Orthorhombic KAg3Cl5F from first principles

KAg3Cl5F was derived from KAg3Cl6 (Cmmm) by replacing 16.7% of the Cl by F in an ordered pattern.

How was it computed?
VASP relaxed the cell in r2SCAN, with PBE PAW potentials (F, Cl, K_sv, Ag), a 520 eV cutoff, Gaussian smearing of 0.1 eV. That geometry also served for HLE17 (VASP). A copy was also relaxed with PBEsol (VASP) and the machine-learned potential PET-MAD-S 1.6.

Computing times, on virtual CPUs of a shared Intel Xeon server
Method | k-points | One run
r2SCAN (VASP) | 4×4×7 | 3.4 min on 6 CPUs
PBEsol (VASP) | 4×4×7 | 4.1 min on 2 CPUs
HLE17 (VASP) | 4×4×7 | 9.6 min on 2 CPUs
HSE06 (VASP) | 2×2×4 | 16 min on 12 CPUs
PET-MAD-S 1.6 | n/a | under 1 s on 1 CPU
One run is the wall time to compute the 10-atom cell from scratch, at fixed geometry with those k-points, plus any analysis of its bands, orbitals and charges, which differs between methods.

A machine-learned potential finds that this structure, once disturbed, distorts and gains at least 26 meV per atom. HLE17 is the meta-GGA TPSS with its exchange raised by a quarter and its correlation halved, for band gaps. The density of states is a broadened average over interpolated bands, and can be 20% or more from the value at the Fermi level itself.

Where are the atoms?
The crystal is orthorhombic, Amm2 (No. 38), with a = 4.055 Å, b = 8.871 Å, c = 13.458 Å. Its sites are F 2b (1/2, 0, 0.8251); Cl 2b (1/2, 0, 0.1827), 4d (0, 0.310, 0.1267), 4d (0, 0.194, 0.3750); K 2a (0, 0, 0.9818); Ag 2a (0, 0, 0.5002), 4e (1/2, 0.267, 0.2534).

What does the calculation predict?
Method | Formation energy (eV/atom) | Volume per atom (Å³) | Density of states within 0.4 eV of E_F (states/eV per atom)
r2SCAN | −1.004 | 24.21 | 0.39
PBEsol | −0.853 | 23.44 | 0.40
PET-MAD-S 1.6 | −1.019 | 24.46 | n/a
HLE17 | n/a | n/a | 0.44

It has no band gap in r2SCAN, and the states at the Fermi level are mainly Ag d and Cl p.

What is known of its stability?
At 0 K, PET-MAD-S 1.6 finds it unstable, with imaginary vibration at the zone centre (down to 81i cm⁻¹).